Relaxed structures: Mo4AlGeC2

In Mo4AlGeC2, a fraction x of the Al atoms was replaced by Cd. Every composition used one cell of 16 atoms with 2 of these sites, and the atoms and the lattice relaxed.

Mo4AlGeC2 (Amm2), relaxed in r2SCAN:
{"group": "Amm2", "cell": {"a": 13.02, "b": 3.069, "c": 5.313}, "sites": [["Al", "2a", 0, 0, 0], ["C", "4c", 0.2546, 0, 0.3333], ["Ge", "2b", 0.5, 0, 0.6669], ["Mo", "4c", 0.1664, 0, 0.6666], ["Mo", "4c", 0.3451, 0, 0]]}

Mo4AlGeC2 (Amm2), relaxed in PBEsol:
{"group": "Amm2", "cell": {"a": 12.996, "b": 3.047, "c": 5.275}, "sites": [["Al", "2a", 0, 0, 0], ["C", "4c", 0.2543, 0, 0.3333], ["Ge", "2b", 0.5, 0, 0.6668], ["Mo", "4c", 0.1661, 0, 0.6666], ["Mo", "4c", 0.3445, 0, 0]]}

Mo8AlCdGe2C4 (Imm2), relaxed in PBEsol:
{"group": "Imm2", "cell": {"a": 3.06, "b": 26.256, "c": 5.305}, "sites": [["Al", "2b", 0, 0.5, 0.9988], ["C", "4d", 0, 0.1298, 0.334], ["C", "4d", 0, 0.3712, 0.3326], ["Cd", "2a", 0, 0, 0.0015], ["Ge", "4d", 0, 0.25, 0.6669], ["Mo", "4d", 0, 0.0862, 0.6615], ["Mo", "4d", 0, 0.1738, 0.9988], ["Mo", "4d", 0, 0.3255, 0.0018], ["Mo", "4d", 0, 0.4124, 0.6709]]}

Mo4CdGeC2 (Amm2), relaxed in r2SCAN:
{"group": "Amm2", "cell": {"a": 13.305, "b": 3.104, "c": 5.375}, "sites": [["C", "4c", 0.2633, 0, 0.3333], ["Cd", "2a", 0, 0, 0.0006], ["Ge", "2b", 0.5, 0, 0.6666], ["Mo", "4c", 0.1829, 0, 0.6661], ["Mo", "4c", 0.3533, 0, 0.0004]]}

Mo4CdGeC2 (Amm2), relaxed in PBEsol:
{"group": "Amm2", "cell": {"a": 13.29, "b": 3.073, "c": 5.323}, "sites": [["C", "4c", 0.2626, 0, 0.6667], ["Cd", "2a", 0, 0, 0.9996], ["Ge", "2b", 0.5, 0, 0.3334], ["Mo", "4c", 0.1811, 0, 0.3338], ["Mo", "4c", 0.3518, 0, 0.9997]]}
